Computed properties of Al3GaP2Sb2 (Pm)

This crystal was built from Ga2PSb (Pmn21; itself made from GaSb by substitution) by replacing 75% of the Ga by Al in an ordered pattern.

r2SCAN: meta-GGA DFT (VASP), gave the structure
HSE06: hybrid DFT (VASP), at the r2SCAN geometry
PBEsol: plane-wave DFT (VASP), relaxed for itself

Computing times, on virtual CPUs of a shared Intel Xeon server
Method | k-points | One run
r2SCAN (VASP) | 6×4×4 | not given
PBEsol (VASP) | 6×4×4 | not given
SCAN (GPAW) | 6×4×4 | 5.4 min on 2 CPUs
HSE06 (VASP) | 3×2×2 | not given
HSE12 (VASP) | 3×2×2 | not given
One run is the wall time to compute the 8-atom cell from scratch, at fixed geometry with those k-points, plus any analysis of its bands, orbitals and charges, which differs between methods.

Spin-orbit coupling is left out of the properties listed below, though the crystal holds Sb. The formation energy's elemental references include orthorhombic P.

The crystal is monoclinic (Pm). Its primitive cell in JSON:
{"lattice_angstrom": [[4.0973, 0.0, 0.0], [0.0, 7.1328, 0.0057], [0.0, 0.0054, 6.7259]], "species": ["P", "P", "Ga", "Al", "Al", "Al", "Sb", "Sb"], "fractional": [[0.5, 0.9308, 0.1189], [0.0, 0.0705, 0.6197], [0.5, 0.9333, 0.4804], [0.0, 0.0642, 0.9804], [0.0, 0.3889, 0.5196], [0.5, 0.6122, 0.0212], [0.0, 0.4093, 0.1294], [0.5, 0.5908, 0.6306]]}

Band gap (eV): r2SCAN gives 0.37, HSE06 gives 0.78, PBEsol gives 0.00
Formation energy (eV/atom): r2SCAN gives −0.373, PBEsol gives −0.239
Volume per atom (Å³): r2SCAN gives 24.57, PBEsol gives 24.38
Bulk modulus (GPa): r2SCAN gives 68, PBEsol gives 65

In r2SCAN the gap is direct; the valence edge is mainly Sb p; the conduction edge is mainly Ga s and P s.

At 0 K, PBEsol finds no imaginary vibration at the zone centre. Its r2SCAN energy of mixing from Ga2PSb and Al2PSb in the Pmn21 structure is +18 meV/atom.